Crystal record: Li2S3 (Cmc21)

This crystal was modelled from Na2Se3 (Cmc21; itself made from Cs2Te3 by substitution) by replacing Se by S, then replacing Na by Li.

How was it computed?
Structure relaxed by PBEsol in the program GPAW. Also run on that structure: rSCAN (VASP). Relaxed separately: the machine-learned potential MACE-MPA-0.

Computing times, on virtual CPUs of a shared server
Method | k-points | One run
PBEsol (GPAW) | 4×4×4 | 58 s on 2 CPUs
rSCAN (VASP) | 4×4×4 | not given
MACE-MPA-0 | n/a | under 1 s on 1 CPU
One run is the wall time to compute the 10-atom cell from scratch, at fixed geometry with those k-points, plus any analysis of its bands, orbitals and charges, which differs between methods.

An atom moved by 1.3 Å as the cell relaxed, so its bonds may not be those that it was built with. The formation energy's elemental references include the S8 molecule. In PBEsol, the conduction edge lies off the points of symmetry and was only roughly located, which at times puts the electron mass 10% or more off.

What does the calculation predict?
Property | Method and value
Band gap (eV) | PBEsol gives 1.37, rSCAN gives 1.76
Formation energy (eV/atom) | PBEsol gives −0.740, MACE-MPA-0 gives −0.696
Volume per atom (Å³) | PBEsol gives 18.20, MACE-MPA-0 gives 19.96
Bulk modulus (GPa) | MACE-MPA-0 gives 18
Harmonic-mean electron mass (m_e) | PBEsol gives 0.592

In PBEsol the gap is indirect; the valence edge is mainly S p; the conduction edge is mainly S p and S s.

What is known of its stability?
At 0 K, MACE-MPA-0 finds no imaginary vibration in a supercell of 80 atoms.

Where are the atoms?
The crystal is orthorhombic (Cmc21). Its primitive cell in extended XYZ format, in Å:
10
Lattice="3.2809 -3.9371 0 3.2809 3.9371 0 0 0 7.0467" pbc="T T T"
Li 3.281 3.563 0.552
Li 3.281 -3.563 4.076
Li 3.281 1.327 5.376
Li 3.281 -1.327 1.853
S 3.281 1.13 1.606
S 3.281 -1.13 5.13
S 4.899 1.522 0.323
S 1.662 -1.522 3.846
S 1.662 1.522 0.323
S 4.899 -1.522 3.846